Relaxed structures: Ca2MnI6

Hydrostatic pressure was applied to Ca2MnI6. The atoms and the lattice relaxed at each pressure.

Ca2MnI6 (P-31m), spin-polarized, relaxed in rev-vdW-DF2 (VASP):
{"group": "P-31m", "cell": {"a": 7.525, "c": 6.926}, "sites": [["Ca", "2c", "1/3", "2/3", 0], ["I", "6k", 0, 0.3138, 0.2504], ["Mn", "1a", 0, 0, 0]]}

Ca2MnI6 (P-31m), spin-polarized, relaxed in LDA (GPAW):
{"group": "P-31m", "cell": {"a": 7.358, "c": 6.746}, "sites": [["Ca", "2c", "1/3", "2/3", 0], ["I", "6k", 0, 0.3124, 0.2528], ["Mn", "1a", 0, 0, 0]]}

Ca2MnI6 (P-31m), at 0.5 GPa, spin-polarized, relaxed in rev-vdW-DF2 (VASP):
{"group": "P-31m", "cell": {"a": 7.468, "c": 6.819}, "sites": [["Ca", "2c", "1/3", "2/3", 0], ["I", "6k", 0, 0.3144, 0.2549], ["Mn", "1a", 0, 0, 0]]}

Ca2MnI6 (P-31m), at 0.5 GPa, spin-polarized, relaxed in LDA (GPAW):
{"group": "P-31m", "cell": {"a": 7.307, "c": 6.653}, "sites": [["Ca", "2c", "1/3", "2/3", 0], ["I", "6k", 0, 0.313, 0.257], ["Mn", "1a", 0, 0, 0]]}

Ca2MnI6 (P-31m), at 0.5 GPa, spin-polarized, relaxed in r2SCAN+rVV10 (VASP):
{"group": "P-31m", "cell": {"a": 7.507, "c": 6.854}, "sites": [["Ca", "2c", "1/3", "2/3", 0], ["I", "6k", 0, 0.3148, 0.253], ["Mn", "1a", 0, 0, 0]]}

Ca2MnI6 (P-31m), at 1 GPa, spin-polarized, relaxed in rev-vdW-DF2 (VASP):
{"group": "P-31m", "cell": {"a": 7.416, "c": 6.743}, "sites": [["Ca", "2c", "1/3", "2/3", 0], ["I", "6k", 0, 0.3149, 0.2582], ["Mn", "1a", 0, 0, 0]]}

Ca2MnI6 (P-31m), at 1 GPa, spin-polarized, relaxed in LDA (GPAW):
{"group": "P-31m", "cell": {"a": 7.261, "c": 6.588}, "sites": [["Ca", "2c", "1/3", "2/3", 0], ["I", "6k", 0, 0.3136, 0.2601], ["Mn", "1a", 0, 0, 0]]}

Ca2MnI6 (P-31m), at 2 GPa, spin-polarized, relaxed in rev-vdW-DF2 (VASP):
{"group": "P-31m", "cell": {"a": 7.322, "c": 6.638}, "sites": [["Ca", "2c", "1/3", "2/3", 0], ["I", "6k", 0, 0.3157, 0.2632], ["Mn", "1a", 0, 0, 0]]}

Ca2MnI6 (P-31m), at 2 GPa, spin-polarized, relaxed in LDA (GPAW):
{"group": "P-31m", "cell": {"a": 7.178, "c": 6.499}, "sites": [["Ca", "2c", "1/3", "2/3", 0], ["I", "6k", 0, 0.3146, 0.2648], ["Mn", "1a", 0, 0, 0]]}

Ca2MnI6 (P-31m), at 2 GPa, spin-polarized, relaxed in r2SCAN+rVV10 (VASP):
{"group": "P-31m", "cell": {"a": 7.364, "c": 6.672}, "sites": [["Ca", "2c", "1/3", "2/3", 0], ["I", "6k", 0, 0.3161, 0.2612], ["Mn", "1a", 0, 0, 0]]}
